CuZnCrF6 (P-31c)

The starting structure is that of LiCdCrF6 (P-31c), with Li replaced by Cu, and Cd replaced by Zn.

Method
VASP relaxed the atoms and the lattice in PBE+U, with PBE PAW potentials (F, Cr_pv, Cu, Zn), a 520 eV cutoff, Gaussian smearing of 0.05 eV, U = 3.7 eV on Cr d and 5×5×3 k-points along the computed cell's own vectors. r2SCAN was run once at that geometry, with no U, from the same starting spins. Its potential for Cr has the 3p shell in the core. The spins are collinear and spin–orbit coupling is left out, so no moment has an orbital part. An atom's moment is the part within a sphere round it, so the atoms' moments needn't add up to the cell's. In a test, such moments on V to Ni lay typically 0.2 to 0.4 μB from measured ordered moments. In a test, a search of spin orders like the one below ended with antiparallel spins for three in four known antiferromagnets, and with parallel ones for seven in eight ferromagnets.

Computing times, on virtual CPUs of a shared server
Method | k-points | Work | Runs | Total CPU time
PBE+U (VASP) | 5×5×3 | 1 cell of 18 atoms, relaxed | 3 | 56 min
r2SCAN (VASP) | 5×5×3 | 1 cell of 18 atoms, fixed geometry | 1 | 5.2 h
A total includes any relaxation, mostly from another method's geometry, and further runs for band edges, spin states, other properties or references, whose cells and meshes can differ.

The PBE+U formation energy is against the pure elements, each relaxed by the same method but with no U on Cr. It includes the fitted corrections of Wang et al. (2021) that the Materials Project uses: −0.462 eV for each F and −1.999 eV for each Cr. In a test on known compounds, such values lay typically 0.05 eV per atom from measured enthalpies, and over 0.18 in one case of ten. It doesn't show whether the crystal is stable against other compounds.

Structure
The crystal is trigonal, P-31c (No. 163), with a = 5.270 Å, c = 9.125 Å. These and the sites are of the conventional cell, and the computed one has 18 atoms.

Element | Site | Position | Spin moment in PBE+U (μB) | Spin moment in r2SCAN (μB)
F | 12i | 0.0351, 0.3476, 0.3727 | 0.00 | 0.00
Cr | 2c | 1/3, 2/3, 1/4 | 3.00 | 2.95
Cu | 2d | 2/3, 1/3, 1/4 | −0.07 | −0.07
Zn | 2b | 0, 0, 0 | 0.01 | 0.01

Results
Property | Method and value
Net spin moment of the 18-atom cell | PBE+U gives 6.00 μB, r2SCAN gives 6.00 μB
Formation energy | PBE+U gives −2.422 eV/atom
Volume | PBE+U gives 12.19 Å³ per atom

In PBE+U the state given has parallel spins, and a gap at the computed k-points. Its spins started with sizes of 4 μB on Cr and 1 μB on Cu. The crystal was first relaxed from a start with parallel spins, and one other pattern of signs was then tried at that geometry. The first state is the one given. The other had antiparallel spins that cancel, and lay 5 meV per atom of Cr above it. So small a difference leaves the true order open. The relaxation kept the symmetry of the atoms and their starting spins. Any distortions of under 0.02 Å were then averaged out.